Relaxed structures: Mg2Y

In Mg2Y, every Mg atom was replaced by Zn or Cd. Each began in the structure of Mg2Y, and the atoms and the lattice relaxed within its symmetry.

Mg2Y (Fd-3m), relaxed in r2SCAN (our DFT code):
{"group": "Fd-3m", "origin": 2, "cell": {"a": 8.551}, "sites": [["Mg", "16d", 0, 0, 0.5], ["Y", "8a", 0.125, 0.125, 0.125]]}

Mg2Y (Fd-3m), relaxed in LDA (Quantum ESPRESSO):
{"group": "Fd-3m", "origin": 2, "cell": {"a": 8.351}, "sites": [["Mg", "16d", 0, 0, 0.5], ["Y", "8a", 0.125, 0.125, 0.125]]}

Mg2Y (Fd-3m), relaxed in MS2 (VASP):
{"group": "Fd-3m", "origin": 2, "cell": {"a": 8.523}, "sites": [["Mg", "16d", 0, 0, 0.5], ["Y", "8a", 0.125, 0.125, 0.125]]}

Mg2Y (Fd-3m), relaxed in mBEEF (VASP):
{"group": "Fd-3m", "origin": 2, "cell": {"a": 8.548}, "sites": [["Mg", "16d", 0, 0, 0.5], ["Y", "8a", 0.125, 0.125, 0.125]]}

Zn2Y (Fd-3m), relaxed in r2SCAN (our DFT code):
{"group": "Fd-3m", "origin": 2, "cell": {"a": 7.671}, "sites": [["Y", "8a", 0.125, 0.125, 0.125], ["Zn", "16d", 0, 0, 0.5]]}

Zn2Y (Fd-3m), relaxed in LDA (Quantum ESPRESSO):
{"group": "Fd-3m", "origin": 2, "cell": {"a": 7.481}, "sites": [["Y", "8a", 0.125, 0.125, 0.125], ["Zn", "16d", 0, 0, 0.5]]}

Zn2Y (Fd-3m), relaxed in MS2 (VASP):
{"group": "Fd-3m", "origin": 2, "cell": {"a": 7.633}, "sites": [["Y", "8a", 0.125, 0.125, 0.125], ["Zn", "16d", 0, 0, 0.5]]}

Zn2Y (Fd-3m), relaxed in mBEEF (VASP):
{"group": "Fd-3m", "origin": 2, "cell": {"a": 7.704}, "sites": [["Y", "8a", 0.125, 0.125, 0.125], ["Zn", "16d", 0, 0, 0.5]]}

Cd2Y (Fd-3m), relaxed in PBEsol (our DFT code):
{"group": "Fd-3m", "origin": 2, "cell": {"a": 8.208}, "sites": [["Cd", "16d", 0, 0, 0.5], ["Y", "8a", 0.125, 0.125, 0.125]]}

Cd2Y (Fd-3m), relaxed in LDA (Quantum ESPRESSO):
{"group": "Fd-3m", "origin": 2, "cell": {"a": 8.102}, "sites": [["Cd", "16d", 0, 0, 0.5], ["Y", "8a", 0.125, 0.125, 0.125]]}

Cd2Y (Fd-3m), relaxed in MS2 (VASP):
{"group": "Fd-3m", "origin": 2, "cell": {"a": 8.257}, "sites": [["Cd", "16d", 0, 0, 0.5], ["Y", "8a", 0.125, 0.125, 0.125]]}

Cd2Y (Fd-3m), relaxed in mBEEF (VASP):
{"group": "Fd-3m", "origin": 2, "cell": {"a": 8.314}, "sites": [["Cd", "16d", 0, 0, 0.5], ["Y", "8a", 0.125, 0.125, 0.125]]}

Cd2Y (Fd-3m), held on the lattice of Mg2Y, relaxed in r2SCAN (our DFT code):
{"group": "Fd-3m", "origin": 2, "cell": {"a": 8.551}, "sites": [["Cd", "16d", 0, 0, 0.5], ["Y", "8a", 0.125, 0.125, 0.125]]}

Cd2Y (Fd-3m), held on the lattice of Mg2Y, relaxed in PBEsol (our DFT code):
{"group": "Fd-3m", "origin": 2, "cell": {"a": 8.47}, "sites": [["Cd", "16d", 0, 0, 0.5], ["Y", "8a", 0.125, 0.125, 0.125]]}

Cd2Y (Fd-3m), held on the lattice of Mg2Y, relaxed in LDA (Quantum ESPRESSO):
{"group": "Fd-3m", "origin": 2, "cell": {"a": 8.35}, "sites": [["Cd", "16d", 0, 0, 0.5], ["Y", "8a", 0.125, 0.125, 0.125]]}

Cd2Y (Fd-3m), held on the lattice of Mg2Y, relaxed in MS2 (VASP):
{"group": "Fd-3m", "origin": 2, "cell": {"a": 8.523}, "sites": [["Cd", "16d", 0, 0, 0.5], ["Y", "8a", 0.125, 0.125, 0.125]]}

Cd2Y (Fd-3m), held on the lattice of Mg2Y, relaxed in mBEEF (VASP):
{"group": "Fd-3m", "origin": 2, "cell": {"a": 8.548}, "sites": [["Cd", "16d", 0, 0, 0.5], ["Y", "8a", 0.125, 0.125, 0.125]]}
